Relaxed structures: C14H10

Hydrostatic pressure was applied to C14H10. The atoms and the lattice relaxed at each pressure.

C14H10 (P21), at 2 GPa, relaxed in r2SCAN+D3(BJ) (our DFT code):
{"group": "P2_1", "cell": {"a": 7.945, "b": 5.669, "c": 8.98, "beta": 95.85}, "sites": [["C", "2a", 0.0273, 0.7456, 0.7248], ["C", "2a", 0.0693, 0.9222, 0.6265], ["C", "2a", 0.0875, 0.7543, 0.8742], ["C", "2a", 0.1674, 0.1093, 0.6801], ["C", "2a", 0.1892, 0.9414, 0.9323], ["C", "2a", 0.2266, 0.1244, 0.8326], ["C", "2a", 0.2298, 0.7799, 0.1936], ["C", "2a", 0.2546, 0.9567, 0.0881], ["C", "2a", 0.2983, 0.8004, 0.3405], ["C", "2a", 0.3234, 0.3221, 0.8877], ["C", "2a", 0.3496, 0.159, 0.1373], ["C", "2a", 0.3811, 0.3399, 0.0343], ["C", "2a", 0.3925, 0.0005, 0.3882], ["C", "2a", 0.4163, 0.1773, 0.2878], ["H", "2a", 0.0241, 0.9111, 0.5091], ["H", "2a", 0.053, 0.1006, 0.3153], ["H", "2a", 0.0549, 0.6141, 0.9471], ["H", "2a", 0.1564, 0.6244, 0.1608], ["H", "2a", 0.2018, 0.2486, 0.6063], ["H", "2a", 0.2762, 0.6625, 0.4197], ["H", "2a", 0.3495, 0.4581, 0.8092], ["H", "2a", 0.4443, 0.0184, 0.5035], ["H", "2a", 0.4535, 0.4916, 0.0759], ["H", "2a", 0.4906, 0.3322, 0.3206]]}

C14H10 (P21), at 2 GPa, relaxed in rVV10 (VASP):
{"group": "P2_1", "cell": {"a": 7.93, "b": 5.676, "c": 8.992, "beta": 95.72}, "sites": [["C", "2a", 0.0267, 0.7441, 0.7234], ["C", "2a", 0.0685, 0.9219, 0.6245], ["C", "2a", 0.0865, 0.7527, 0.8736], ["C", "2a", 0.1674, 0.1101, 0.6786], ["C", "2a", 0.1887, 0.9408, 0.9321], ["C", "2a", 0.2262, 0.1253, 0.832], ["C", "2a", 0.2297, 0.7783, 0.1946], ["C", "2a", 0.2549, 0.9559, 0.0885], ["C", "2a", 0.2994, 0.7988, 0.342], ["C", "2a", 0.3232, 0.3245, 0.8871], ["C", "2a", 0.3497, 0.16, 0.1379], ["C", "2a", 0.3814, 0.3423, 0.0346], ["C", "2a", 0.3937, 0.0004, 0.3898], ["C", "2a", 0.4176, 0.178, 0.2888], ["H", "2a", 0.023, 0.9107, 0.5067], ["H", "2a", 0.0536, 0.0979, 0.3172], ["H", "2a", 0.0539, 0.6118, 0.9469], ["H", "2a", 0.1557, 0.6221, 0.1615], ["H", "2a", 0.2018, 0.2501, 0.6042], ["H", "2a", 0.2771, 0.66, 0.4215], ["H", "2a", 0.3494, 0.4614, 0.8083], ["H", "2a", 0.4459, 0.0187, 0.5056], ["H", "2a", 0.4538, 0.495, 0.0765], ["H", "2a", 0.4922, 0.3337, 0.3221]]}

C14H10 (P21), at 4 GPa, relaxed in r2SCAN+D3(BJ) (our DFT code):
{"group": "P2_1", "cell": {"a": 7.708, "b": 5.554, "c": 8.848, "beta": 95.09}, "sites": [["C", "2a", 0.0256, 0.7402, 0.7216], ["C", "2a", 0.0689, 0.9206, 0.6221], ["C", "2a", 0.086, 0.7482, 0.8725], ["C", "2a", 0.1684, 0.1122, 0.6761], ["C", "2a", 0.1892, 0.9394, 0.9311], ["C", "2a", 0.2271, 0.1275, 0.8304], ["C", "2a", 0.2294, 0.774, 0.1957], ["C", "2a", 0.2548, 0.9552, 0.0888], ["C", "2a", 0.3002, 0.7948, 0.3437], ["C", "2a", 0.3243, 0.3301, 0.8859], ["C", "2a", 0.3501, 0.1628, 0.1384], ["C", "2a", 0.3819, 0.3483, 0.0344], ["C", "2a", 0.3957, 0.9999, 0.3912], ["C", "2a", 0.4186, 0.1812, 0.2899], ["H", "2a", 0.0234, 0.9089, 0.5036], ["H", "2a", 0.053, 0.6048, 0.9465], ["H", "2a", 0.0562, 0.092, 0.3186], ["H", "2a", 0.154, 0.6156, 0.1629], ["H", "2a", 0.2045, 0.255, 0.6016], ["H", "2a", 0.2774, 0.6536, 0.4239], ["H", "2a", 0.3505, 0.4691, 0.8062], ["H", "2a", 0.4491, 0.0181, 0.5073], ["H", "2a", 0.4547, 0.5036, 0.0767], ["H", "2a", 0.4948, 0.3393, 0.3219]]}
